Relaxed structures: BaFe2PAs

In BaFe2PAs, one Ba atom in 5 was replaced by K, Sr or Cs. All runs used one cell of 25 atoms, in which the atoms and the lattice relaxed.

BaFe2PAs (I4mm), relaxed in r2SCAN (VASP):
{"group": "I4mm", "cell": {"a": 3.847, "c": 12.563}, "sites": [["As", "2a", 0, 0, 0.3448], ["Ba", "2a", 0, 0, 0.0038], ["Fe", "4b", 0, 0.5, 0.2443], ["P", "2a", 0, 0, 0.6628]]}

K substituting for Ba in BaFe2PAs (I4mm), 1 in 5, relaxed in r2SCAN (VASP):
{"group": "I4", "cell": {"a": 8.562, "c": 12.669}, "sites": [["As", "2a", 0, 0, 0.3452], ["As", "8c", 0.1001, 0.7, 0.845], ["Ba", "8c", 0.1078, 0.6974, 0.5036], ["Fe", "4b", 0, 0.5, 0.2444], ["Fe", "8c", 0.0999, 0.2, 0.744], ["Fe", "8c", 0.0999, 0.1999, 0.2445], ["K", "2a", 0, 0, 0.0033], ["P", "2a", 0, 0, 0.6627], ["P", "8c", 0.1, 0.6996, 0.1628]]}

K substituting for Ba in BaFe2PAs (I4mm), 1 in 5, relaxed in PBEsol (Quantum ESPRESSO):
{"group": "I4", "cell": {"a": 8.528, "c": 12.391}, "sites": [["As", "2a", 0, 0, 0.3475], ["As", "8c", 0.1, 0.7002, 0.8474], ["Ba", "8c", 0.106, 0.6979, 0.5041], ["Fe", "4b", 0, 0.5, 0.2442], ["Fe", "8c", 0.0999, 0.2001, 0.7436], ["Fe", "8c", 0.1, 0.1999, 0.2443], ["K", "2a", 0, 0, 0.0036], ["P", "2a", 0, 0, 0.6604], ["P", "8c", 0.1, 0.6998, 0.1606]]}

Sr substituting for Ba in BaFe2PAs (I4mm), 1 in 5, relaxed in r2SCAN (VASP):
{"group": "I4", "cell": {"a": 8.598, "c": 12.413}, "sites": [["As", "2a", 0, 0, 0.3452], ["As", "8c", 0.0996, 0.7015, 0.8462], ["Ba", "8c", 0.1002, 0.7002, 0.5033], ["Fe", "4b", 0, 0.5, 0.2446], ["Fe", "8c", 0.1, 0.1999, 0.744], ["Fe", "8c", 0.1003, 0.2, 0.244], ["P", "2a", 0, 0, 0.6617], ["P", "8c", 0.0996, 0.7004, 0.1618], ["Sr", "2a", 0, 0, 0.007]]}

Sr substituting for Ba in BaFe2PAs (I4mm), 1 in 5, relaxed in PBEsol (Quantum ESPRESSO):
{"group": "I4", "cell": {"a": 8.567, "c": 12.136}, "sites": [["As", "2a", 0, 0, 0.3473], ["As", "8c", 0.0997, 0.7013, 0.8486], ["Ba", "8c", 0.1002, 0.7002, 0.5036], ["Fe", "4b", 0, 0.5, 0.2443], ["Fe", "8c", 0.1, 0.2, 0.7439], ["Fe", "8c", 0.1003, 0.2001, 0.2435], ["P", "2a", 0, 0, 0.6599], ["P", "8c", 0.0996, 0.7003, 0.1596], ["Sr", "2a", 0, 0, 0.0075]]}

Cs substituting for Ba in BaFe2PAs (I4mm), 1 in 5, relaxed in r2SCAN (VASP):
{"group": "I4", "cell": {"a": 8.572, "c": 12.914}, "sites": [["As", "2a", 0, 0, 0.3449], ["As", "8c", 0.1006, 0.6977, 0.8427], ["Ba", "8c", 0.1092, 0.697, 0.5042], ["Cs", "2a", 0, 0, 0.0015], ["Fe", "4b", 0, 0.5, 0.2438], ["Fe", "8c", 0.0994, 0.1997, 0.2449], ["Fe", "8c", 0.0998, 0.1999, 0.7441], ["P", "2a", 0, 0, 0.6638], ["P", "8c", 0.1007, 0.699, 0.1646]]}

Cs substituting for Ba in BaFe2PAs (I4mm), 1 in 5, relaxed in PBEsol (Quantum ESPRESSO):
{"group": "I4", "cell": {"a": 8.521, "c": 12.674}, "sites": [["As", "2a", 0, 0, 0.3468], ["As", "8c", 0.1005, 0.6981, 0.845], ["Ba", "8c", 0.108, 0.6972, 0.505], ["Cs", "2a", 0, 0, 0.0017], ["Fe", "4b", 0, 0.5, 0.2436], ["Fe", "8c", 0.0995, 0.1997, 0.2446], ["Fe", "8c", 0.0999, 0.2, 0.7438], ["P", "2a", 0, 0, 0.6618], ["P", "8c", 0.1006, 0.6992, 0.1622]]}
